Crystal record: Mg4Cr2Ag3 (C2/m)

The starting structure is that of Mg3Cu4Al2 (C2/m), with Al replaced by Cr, Mg replaced by Ag, and Cu replaced by Mg.

Method
VASP relaxed the atoms and the lattice in PBE, with PBE PAW potentials (Mg, Cr_pv, Ag), a 520 eV cutoff, Gaussian smearing of 0.1 eV and 6×6×2 k-points along the computed cell's own vectors. The spins are collinear and spin–orbit coupling is left out, so no moment has an orbital part. An atom's moment is the part within a sphere round it, so the atoms' moments needn't add up to the cell's. In a test, such moments on V to Ni lay typically 0.2 to 0.4 μB from measured ordered moments. In a test, a search of spin orders like the one below ended with antiparallel spins for three in four known antiferromagnets, and with parallel ones for seven in eight ferromagnets.

Computing times, on virtual CPUs of a shared Intel Xeon server
Method | k-points | Work | Runs | Total CPU time
PBE (VASP) | 6×6×2 | 1 cell of 18 atoms, relaxed | 17 | 9.6 h
A total includes any relaxation, mostly from another method's geometry, and further runs for band edges, spin states, other properties or references, whose cells and meshes can differ.

A machine-learned potential finds that the relaxed structure, once disturbed, distorts and gains about 137 meV per atom or more. The atoms moved far, or the cell changed much in shape, as it relaxed. So its bonds may not be those of the starting structure. The PBE formation energy is against the pure elements, each relaxed by the same method, and has no fitted corrections. In a test on known compounds, such values lay typically 0.05 eV per atom from measured enthalpies, and over 0.18 in one case of ten.

Structure
The crystal is monoclinic, C2/m (No. 12), with a = 9.797 Å, b = 5.589 Å, c = 12.945 Å, β = 102.4°. These and the sites are of the conventional cell, and the computed one has 18 atoms.

Element | Site | Position | Spin moment in PBE (μB)
Mg | 4i | 0.4551, 0, 0.2719 | 0.01
Mg | 4e | 1/4, 1/4, 0 | 0.01
Mg | 8j | 0.2513, 0.2554, 0.3802 | 0.00
Cr | 4i | 0.1328, 0, 0.1768 | −3.49
Cr | 2d | 0, 1/2, 1/2 | 3.76
Cr | 2a | 0, 0, 0 | 3.10
Ag | 4i | 0.0181, 0, 0.3967 | 0.02
Ag | 4i | 0.1514, 0, 0.8063 | −0.01
Ag | 4i | 0.5615, 0, 0.1034 | 0.00

Results
Net spin moment of the 18-atom cell: PBE gives 0.01 μB
Formation energy: PBE gives 0.234 eV/atom
Volume: PBE gives 19.23 Å³ per atom

In PBE the state given has antiparallel spins that cancel, and no gap or one of under 0.1 eV. Its spins started with sizes of 3 μB on Cr. The crystal was first relaxed from a start with parallel spins, and two other patterns of signs were then tried at that geometry. The lower lay 103 meV per atom of Cr below the first state, so it was relaxed in its turn and is the one given. The first had parallel spins, with a net moment of 16.95 μB for this cell. An order that wasn't tried may lie lower. The relaxation kept the symmetry of the atoms and their starting spins. Any distortions of under 0.02 Å were then averaged out.

As the formation energy is positive, the crystal is unstable against its elements in this method.